Relaxed structures from a DFT study of interstitial As in NbO2 (I41/a)

They can include metastable forms and reference structures, such as a clean host or a free molecule. Learned potentials proposed many of the starting structures, and made any amorphous part.

A periodic cell (AsNb32O64, charge -3), relaxed in DD-RSH-CAM:
97
Lattice="-6.8629 -6.8629 -2.9952 -6.8629 6.8629 -2.9952 0 0 -11.981" pbc="T T T"
Nb -12.017 -1.508 -16.618
O -11.984 0.49 -16.468
O -10.611 -1.654 -15.086
O -7.037 -5.102 -14.959
O -10.103 1.722 -15.003
O -7.056 1.739 -14.967
Nb -8.689 -1.767 -14.767
Nb -5.148 -1.718 -13.667
Nb -8.553 1.778 -13.651
O -8.658 -0.234 -13.479
O -11.937 0.257 -13.481
O -5.158 0.322 -13.505
O -5.158 3.167 -13.459
O -8.562 3.746 -13.471
O -8.5 -3.286 -13.388
O -5.182 -3.745 -13.244
Nb -8.478 -1.714 -12.126
Nb -1.842 -1.712 -12.129
O -7.25 1.503 -12.142
O -3.18 1.532 -12.071
O -9.996 1.661 -12.09
O -6.446 5.369 -12.092
O -7.191 -5.228 -11.954
O -6.544 -1.674 -11.952
O -3.75 -1.696 -11.961
Nb -5.257 1.857 -11.997
Nb -8.45 5.012 -11.853
Nb -5.288 -5.199 -11.753
O -10.447 -1.767 -11.799
Nb -11.892 1.7 -11.821
Nb -1.739 1.565 -10.648
O -4.295 3.069 -10.636
O -9.407 3.725 -10.625
O -5.161 -3.728 -10.49
O -11.963 0.182 -10.458
O -5.122 0.375 -10.51
Nb -8.624 -5.089 -10.35
O -8.564 -3.177 -10.418
O -1.678 -0.36 -10.449
O -8.648 -0.316 -10.43
Nb -8.717 1.698 -10.352
As -6.863 3.381 -10.412
Nb -4.997 4.986 -10.366
Nb -5.173 -1.59 -10.335
O -7.055 -5.224 -9.074
O -3.679 -1.58 -9.06
Nb -5.09 1.909 -9.103
Nb -8.681 4.917 -9.101
O -10.639 -1.728 -8.954
O -6.663 -1.693 -9.03
O -7.108 1.436 -8.866
O -3.072 1.651 -8.942
O -6.567 5.332 -8.882
Nb -8.707 -1.706 -8.824
O -10.17 1.716 -8.836
Nb -8.587 1.812 -7.668
Nb -5.13 -1.518 -7.629
Nb -5.145 5.015 -7.633
O -5.247 -3.632 -7.495
O -8.571 -3.262 -7.497
O -5.15 0.362 -7.48
O -1.746 -0.418 -7.443
O -8.666 -0.209 -7.43
O -12.027 0.403 -7.42
O -5.167 3.051 -7.399
O -8.52 3.772 -7.394
Nb -12.008 -1.479 -7.326
Nb -5.253 -5.139 -6.219
Nb -8.438 -1.748 -6.166
O -7.2 -5.203 -6.007
O -10.504 -1.685 -5.956
O -6.545 -1.68 -5.954
O -7.199 1.695 -5.997
O -3.251 1.676 -6.016
O -10.005 1.824 -5.976
O -6.483 5.165 -5.995
O -3.819 -1.734 -5.945
Nb -8.448 5.143 -5.781
Nb -5.292 1.718 -5.746
Nb -1.693 1.51 -4.665
O -5.231 -3.791 -4.632
O -8.604 -3.124 -4.518
O -1.718 -0.371 -4.531
O -8.582 -0.333 -4.495
O -5.154 3.25 -4.455
O -8.526 3.629 -4.481
O -5.156 0.208 -4.422
Nb -8.536 -5.025 -4.331
Nb -5.132 -1.832 -4.26
Nb -8.587 1.543 -4.33
Nb -4.978 1.731 -3.112
O -6.734 -1.737 -3.018
O -3.529 -1.696 -3.007
O -3.062 1.71 -3.003
Nb -5.025 -4.753 -2.941
O -6.651 5.161 -2.938
O -1.626 -0.199 -1.499

A periodic cell (AsNb32O64, net moment 1 μB), relaxed in DD-RSH-CAM:
97
Lattice="-6.8629 -6.8629 -2.9952 -6.8629 6.8629 -2.9952 0 0 -11.981" pbc="T T T"
Nb -11.996 -1.589 -16.679
O -11.931 0.396 -16.284
O -9.823 1.907 -15.186
O -7.068 -5.264 -14.98
O -10.604 -1.77 -14.942
Nb -8.694 -1.728 -14.828
O -7.322 1.702 -14.738
Nb -5.121 -1.895 -13.654
O -5.175 -3.828 -13.586
O -8.639 -3.235 -13.484
O -8.582 -0.187 -13.504
As -13.045 0.082 -13.458
O -5.176 0.194 -13.541
O -11.038 0.876 -13.492
Nb -9.065 1.773 -13.48
O -5.165 3.093 -13.512
O -8.705 3.706 -13.465
Nb -5.387 1.634 -12.293
Nb -8.412 -1.692 -12.187
Nb -1.822 -1.737 -12.182
O -7.29 -4.924 -12.062
O -6.547 4.958 -12.073
O -6.49 -1.725 -11.981
O -3.763 -1.713 -12.016
O -7.244 1.663 -12.019
O -3.261 1.674 -11.995
Nb -5.283 -4.99 -11.856
O -10.38 -1.738 -11.91
Nb -8.418 5.056 -11.904
O -9.947 1.906 -11.766
Nb -1.731 1.56 -10.687
O -5.205 2.863 -10.679
O -12.081 0.288 -10.554
O -8.498 3.597 -10.562
O -5.102 -3.554 -10.494
O -1.734 -0.355 -10.46
O -8.547 -0.32 -10.532
O -5.156 0.386 -10.549
Nb -8.632 -4.842 -10.448
O -8.545 -3.014 -10.446
Nb -5.129 -1.503 -10.309
Nb -8.563 1.568 -10.306
Nb -5.017 4.733 -10.237
Nb -8.651 5.071 -9.152
Nb -5.208 -5.006 -8.975
O -10.593 -1.656 -8.992
O -6.657 -1.623 -9.012
O -3.625 -1.619 -8.96
O -10.128 1.7 -9.022
O -7.021 1.739 -8.961
O -3.13 1.694 -8.975
Nb -5.048 1.984 -8.939
O -6.704 4.833 -8.896
O -7.312 -4.967 -8.806
Nb -8.709 -1.649 -8.786
O -12.02 0.373 -7.69
Nb -8.608 1.837 -7.702
Nb -5.111 4.976 -7.673
Nb -5.146 -1.507 -7.633
O -8.635 -3.187 -7.484
O -1.228 -0.193 -7.488
O -8.645 3.731 -7.465
O -5.248 -3.574 -7.428
O -8.553 -0.163 -7.394
O -5.132 0.392 -7.424
Nb -11.987 -1.598 -7.261
O -5.064 3.039 -7.252
Nb -5.265 -5.118 -6.243
Nb -8.441 -1.718 -6.148
O -7.199 1.735 -6.15
O -7.244 -5.169 -6.026
O -6.51 -1.719 -5.958
O -3.711 -1.748 -6.022
Nb -11.822 1.382 -6.023
O -9.958 1.613 -6.007
O -6.514 5.148 -6.02
O -10.402 -1.687 -5.902
O -3.117 1.665 -5.893
Nb -8.399 5.135 -5.848
Nb -5.278 1.68 -5.682
O -8.468 3.614 -4.557
O -5.142 -3.887 -4.513
O -8.547 -3.129 -4.501
O -1.701 -0.357 -4.545
O -8.496 -0.291 -4.458
O -5.117 0.073 -4.481
Nb -8.208 1.585 -4.48
Nb -1.834 1.545 -4.416
O -5.156 3.264 -4.431
Nb -8.607 -5.026 -4.311
Nb -5.123 -1.923 -4.343
Nb -5.334 1.661 -3.163
O -6.645 -1.792 -3.042
O -3.617 -1.796 -3.014
O -3.142 1.698 -3.017
O -6.725 5.185 -2.936
O -1.726 -0.209 -1.575

A periodic cell (AsNb32O64, charge -1), relaxed in DD-RSH-CAM:
97
Lattice="-6.8629 -6.8629 -2.9952 -6.8629 6.8629 -2.9952 0 0 -11.981" pbc="T T T"
Nb -11.998 -1.587 -16.68
O -11.934 0.402 -16.293
O -9.805 1.934 -15.198
O -7.077 -5.258 -14.999
O -10.601 -1.77 -14.935
O -6.729 5.196 -14.915
Nb -8.689 -1.732 -14.815
O -7.306 1.69 -14.725
Nb -5.123 -1.896 -13.653
O -5.184 -3.824 -13.6
O -8.646 -3.248 -13.47
O -8.566 -0.203 -13.479
As -12.995 0.077 -13.453
O -5.187 0.17 -13.532
O -10.995 0.873 -13.521
Nb -9.022 1.776 -13.503
O -5.169 3.123 -13.508
O -8.694 3.717 -13.458
Nb -5.375 1.637 -12.304
Nb -8.414 -1.712 -12.168
Nb -1.821 -1.735 -12.191
O -6.544 4.965 -12.064
O -7.283 -4.925 -12.013
O -6.492 -1.745 -11.968
O -3.758 -1.71 -12.02
O -7.227 1.664 -12.008
O -3.273 1.672 -11.993
Nb -5.308 -4.987 -11.857
O -10.379 -1.737 -11.903
Nb -8.415 5.068 -11.899
O -9.898 1.899 -11.782
Nb -1.728 1.571 -10.682
O -5.207 2.848 -10.671
O -12.078 0.29 -10.552
O -5.054 -3.544 -10.506
O -8.54 -0.334 -10.514
O -1.733 -0.345 -10.455
O -5.157 0.375 -10.547
O -8.497 3.604 -10.547
O -8.594 -3.048 -10.422
Nb -8.661 -4.889 -10.289
Nb -5.127 -1.509 -10.304
Nb -8.554 1.563 -10.299
Nb -5.009 4.718 -10.233
Nb -5.135 -4.999 -9.01
O -10.599 -1.669 -8.989
O -6.661 -1.649 -9.014
O -10.123 1.697 -9.034
O -7.172 -4.932 -8.877
O -3.62 -1.603 -8.949
O -7.033 1.737 -8.948
O -3.138 1.686 -8.923
Nb -5.031 1.976 -8.93
O -6.698 4.83 -8.905
Nb -8.714 -1.663 -8.788
O -12.008 0.374 -7.698
Nb -8.627 1.844 -7.704
Nb -5.116 4.977 -7.674
Nb -5.15 -1.516 -7.632
O -8.619 -3.202 -7.473
O -1.207 -0.177 -7.465
O -8.651 3.743 -7.475
O -5.215 -3.582 -7.428
O -8.561 -0.166 -7.412
O -5.178 0.379 -7.427
Nb -11.993 -1.599 -7.263
O -5.126 3.044 -7.252
Nb -5.328 -5.122 -6.249
Nb -1.786 -1.776 -6.159
Nb -8.447 -1.716 -6.149
O -7.239 1.729 -6.138
O -7.233 -5.154 -5.998
O -6.518 -1.731 -5.961
O -3.711 -1.732 -6.026
Nb -11.836 1.385 -6.032
O -9.971 1.613 -6.008
O -6.517 5.161 -6.018
O -10.406 -1.688 -5.907
O -3.284 1.676 -5.939
Nb -8.402 5.148 -5.859
Nb -5.317 1.683 -5.675
O -1.681 -0.345 -4.564
Nb -1.808 1.582 -4.598
O -8.459 3.626 -4.57
O -5.136 -3.881 -4.521
O -8.56 -3.122 -4.493
O -8.502 -0.301 -4.455
O -5.144 0.068 -4.487
Nb -8.217 1.582 -4.461
O -5.18 3.272 -4.436
Nb -8.638 -5.027 -4.347
Nb -5.127 -1.916 -4.344
Nb -5.236 1.663 -3.139
O -6.652 -1.805 -3.044
O -3.62 -1.796 -3.016
O -3.179 1.701 -3.017
O -1.73 -0.208 -1.575
